Relaxed structures: Pd2AgSb

Films of Pd2AgSb with (110) faces were cut to different thicknesses. Each has the bulk's composition, and bare surfaces. Indices refer to the conventional cell of the ordered crystal (Fm-3m). The in-plane lattice was held at the bulk's, and all atoms relaxed.

Pd2AgSb (Fm-3m), relaxed in PBEsol:
{"group": "Fm-3m", "cell": {"a": 6.437}, "sites": [["Ag", "4a", 0, 0, 0], ["Pd", "8c", 0.25, 0.25, 0.25], ["Sb", "4b", 0, 0, 0.5]]}

Pd2AgSb (Fm-3m), relaxed in r2SCAN+SOC:
{"group": "Fm-3m", "cell": {"a": 6.493}, "sites": [["Ag", "4a", 0, 0, 0], ["Pd", "8c", 0.25, 0.25, 0.25], ["Sb", "4b", 0, 0, 0.5]]}

The (110) surface of Pd2AgSb (Fm-3m), 4.6 Å film, relaxed in r2SCAN:
8
Lattice="4.5911 0 0 0 6.4929 0 0 0 15.2761" pbc="T T F"
Ag 2.296 3.246 6.189
Sb 2.296 0 6.505
Pd 0 1.498 6.754
Pd 0 4.995 6.754
Pd 2.296 1.749 8.522
Pd 2.296 4.744 8.522
Sb 0 3.246 8.771
Ag 0 0 9.087

The (110) surface of Pd2AgSb (Fm-3m), 4.6 Å film, relaxed in PBEsol:
8
Lattice="4.5518 0 0 0 6.4372 0 0 0 15.2761" pbc="T T F"
Ag 2.276 3.219 6.23
Sb 2.276 0 6.505
Pd 0 1.502 6.743
Pd 0 4.935 6.743
Pd 2.276 1.716 8.533
Pd 2.276 4.721 8.533
Sb 0 3.219 8.772
Ag 0 0 9.046

The (110) surface of Pd2AgSb (Fm-3m), 4.6 Å film, relaxed in r2SCAN+SOC:
8
Lattice="4.5915 0 0 0 6.4933 0 0 0 15.2761" pbc="T T F"
Ag 2.296 3.247 6.188
Sb 2.296 0 6.503
Pd 0 1.497 6.756
Pd 0 4.996 6.756
Pd 2.296 1.75 8.521
Pd 2.296 4.744 8.521
Sb 0 3.247 8.773
Ag 0 0 9.088

The (110) surface of Pd2AgSb (Fm-3m), 6.8 Å film, relaxed in r2SCAN:
12
Lattice="4.5911 0 0 0 6.4929 0 0 0 17.5522" pbc="T T F"
Ag 2.296 3.246 6.399
Sb 2.296 0 6.487
Pd 0 1.608 6.631
Pd 0 4.885 6.631
Ag 0 0 8.776
Pd 2.296 1.588 8.776
Sb 0 3.246 8.776
Pd 2.296 4.905 8.776
Pd 0 1.608 10.921
Pd 0 4.885 10.921
Sb 2.296 0 11.065
Ag 2.296 3.246 11.154

The (110) surface of Pd2AgSb (Fm-3m), 6.8 Å film, relaxed in PBEsol:
12
Lattice="4.5518 0 0 0 6.4372 0 0 0 17.5522" pbc="T T F"
Ag 2.276 3.219 6.432
Sb 2.276 0 6.498
Pd 0 1.589 6.632
Pd 0 4.848 6.632
Ag 0 0 8.776
Pd 2.276 1.569 8.776
Sb 0 3.219 8.776
Pd 2.276 4.868 8.776
Pd 0 1.589 10.92
Pd 0 4.848 10.92
Sb 2.276 0 11.055
Ag 2.276 3.219 11.12

The (110) surface of Pd2AgSb (Fm-3m), 6.8 Å film, relaxed in r2SCAN+SOC:
12
Lattice="4.5915 0 0 0 6.4933 0 0 0 17.5522" pbc="T T F"
Ag 2.296 3.247 6.398
Sb 2.296 0 6.483
Pd 0 1.609 6.631
Pd 0 4.885 6.631
Ag 0 0 8.776
Pd 2.296 1.588 8.776
Sb 0 3.247 8.776
Pd 2.296 4.906 8.776
Pd 0 1.609 10.921
Pd 0 4.885 10.921
Sb 2.296 0 11.069
Ag 2.296 3.247 11.154

The (110) surface of Pd2AgSb (Fm-3m), 9.1 Å film, relaxed in r2SCAN:
16
Lattice="4.5911 0 0 0 6.4929 0 0 0 19.8283" pbc="T T F"
Sb 2.296 0 6.32
Ag 2.296 3.246 6.294
Pd 0 1.484 6.714
Pd 0 5.009 6.714
Pd 2.296 1.568 8.561
Pd 2.296 4.925 8.561
Sb 0 3.246 8.755
Ag 0 0 9.057
Ag 2.296 3.246 10.772
Sb 2.296 0 11.073
Pd 0 1.678 11.268
Pd 0 4.815 11.268
Pd 2.296 1.762 13.114
Pd 2.296 4.731 13.114
Ag 0 0 13.534
Sb 0 3.246 13.508

The (110) surface of Pd2AgSb (Fm-3m), 9.1 Å film, relaxed in PBEsol:
16
Lattice="4.5518 0 0 0 6.4372 0 0 0 19.8283" pbc="T T F"
Sb 2.276 0 6.348
Ag 2.276 3.219 6.362
Pd 0 1.478 6.732
Pd 0 4.959 6.732
Pd 2.276 1.54 8.601
Pd 2.276 4.897 8.601
Sb 0 3.219 8.777
Ag 0 0 9.045
Ag 2.276 3.219 10.783
Sb 2.276 0 11.051
Pd 0 1.679 11.228
Pd 0 4.759 11.228
Pd 2.276 1.74 13.096
Pd 2.276 4.697 13.096
Ag 0 0 13.467
Sb 0 3.219 13.48

The (110) surface of Pd2AgSb (Fm-3m), 9.1 Å film, relaxed in r2SCAN+SOC:
16
Lattice="4.5915 0 0 0 6.4933 0 0 0 19.8283" pbc="T T F"
Sb 2.296 0 6.315
Ag 2.296 3.247 6.293
Pd 0 1.483 6.715
Pd 0 5.011 6.715
Pd 2.296 1.567 8.557
Pd 2.296 4.926 8.557
Sb 0 3.247 8.753
Ag 0 0 9.06
Ag 2.296 3.247 10.768
Sb 2.296 0 11.076
Pd 0 1.68 11.271
Pd 0 4.814 11.271
Pd 2.296 1.764 13.113
Pd 2.296 4.729 13.113
Ag 0 0 13.535
Sb 0 3.247 13.514

The (110) surface of Pd2AgSb (Fm-3m), 11.4 Å film, relaxed in r2SCAN:
20
Lattice="4.5911 0 0 0 6.4929 0 0 0 22.1044" pbc="T T F"
Ag 2.296 3.246 6.324
Sb 2.296 0 6.421
Pd 0 1.506 6.673
Pd 0 4.987 6.673
Pd 2.296 1.635 8.677
Sb 0 3.246 8.693
Pd 2.296 4.858 8.677
Ag 0 0 8.955
Sb 2.296 0 11.052
Pd 0 1.75 11.052
Ag 2.296 3.246 11.052
Pd 0 4.743 11.052
Ag 0 0 13.15
Pd 2.296 1.635 13.428
Sb 0 3.246 13.411
Pd 2.296 4.858 13.428
Pd 0 1.506 15.431
Pd 0 4.987 15.431
Sb 2.296 0 15.683
Ag 2.296 3.246 15.78

The (110) surface of Pd2AgSb (Fm-3m), 11.4 Å film, relaxed in PBEsol:
20
Lattice="4.5518 0 0 0 6.4372 0 0 0 22.1044" pbc="T T F"
Ag 2.276 3.219 6.382
Sb 2.276 0 6.453
Pd 0 1.499 6.684
Pd 0 4.938 6.684
Pd 2.276 1.612 8.711
Sb 0 3.219 8.712
Pd 2.276 4.826 8.711
Ag 0 0 8.949
Sb 2.276 0 11.052
Pd 0 1.718 11.052
Ag 2.276 3.219 11.052
Pd 0 4.719 11.052
Ag 0 0 13.156
Pd 2.276 1.612 13.393
Sb 0 3.219 13.392
Pd 2.276 4.826 13.393
Pd 0 1.499 15.421
Pd 0 4.938 15.421
Sb 2.276 0 15.652
Ag 2.276 3.219 15.723

The (110) surface of Pd2AgSb (Fm-3m), 11.4 Å film, relaxed in r2SCAN+SOC:
20
Lattice="4.5915 0 0 0 6.4933 0 0 0 22.1044" pbc="T T F"
Ag 2.296 3.247 6.324
Sb 2.296 0 6.418
Pd 0 1.506 6.675
Pd 0 4.987 6.675
Pd 2.296 1.635 8.675
Sb 0 3.247 8.694
Pd 2.296 4.858 8.675
Ag 0 0 8.955
Sb 2.296 0 11.052
Pd 0 1.75 11.052
Ag 2.296 3.247 11.052
Pd 0 4.743 11.052
Ag 0 0 13.149
Pd 2.296 1.635 13.429
Sb 0 3.247 13.41
Pd 2.296 4.858 13.429
Pd 0 1.506 15.43
Pd 0 4.987 15.43
Sb 2.296 0 15.686
Ag 2.296 3.247 15.781
